Crystal record: Ba3HfTi2O9 (Cm)

The starting structure is that of BaTiO3 (P4mm), with 1/3 of the Ti replaced by Hf in one ordered arrangement.

How was it computed?
We optimised the atoms and lattice with plane-wave PBEsol in VASP, keeping the symmetry. For comparison we relaxed it with the machine-learned potential MACE-MPA-0.

Computing times, on virtual CPUs of a shared server
Method | k-points | One run
PBEsol (VASP) | 5×5×3 | 5.5 min on 1 CPU
MACE-MPA-0 | n/a | under 1 s on 1 CPU
One run is the wall time to compute the 15-atom cell from scratch, at fixed geometry with those k-points, plus any analysis of its bands, orbitals and charges, which differs between methods.

Where are the atoms?
The crystal is monoclinic (Cm). Its primitive cell in POSCAR format:
Ba3HfTi2O9
1.0
-2.865 -4.9473 -0.0002
-5.717 0.0002 -0.0002
0.0091 0.0052 -7.0033
O Ti Ba Hf
9 2 3 1
Direct
0.6471 0.1425 0.8587
0.8152 0.3021 0.185
0.8146 0.8146 0.1854
0.3021 0.8152 0.185
0.4736 0.9858 0.5296
0.4733 0.4733 0.5301
0.9858 0.4736 0.5296
0.1425 0.6471 0.8587
0.1471 0.1471 0.8548
0.9709 0.9709 0.0209
0.3049 0.3049 0.6933
0.308 0.308 0.1856
0.9748 0.9748 0.5288
0.6403 0.6403 0.8573
0.64 0.64 0.3572

Hf has 6 O at 2.05 to 2.11 Å; Ti has 6 O at 1.93 to 2.10 Å.

What does the calculation predict?
Property | PBEsol | MACE-MPA-0
Band gap (eV) | 2.15 | n/a
Formation energy (eV/atom) | −3.305 | −3.321
Volume per atom (Å³) | 13.21 | 13.85
Bulk modulus (GPa) | n/a | 104
Harmonic-mean electron mass (m_e) | 0.651 | n/a

In PBEsol the gap is indirect; the valence edge is mainly O p; the conduction edge is mainly Ti d.

What is known of its stability?
At 0 K, MACE-MPA-0 finds no imaginary vibration in a supercell of 60 atoms.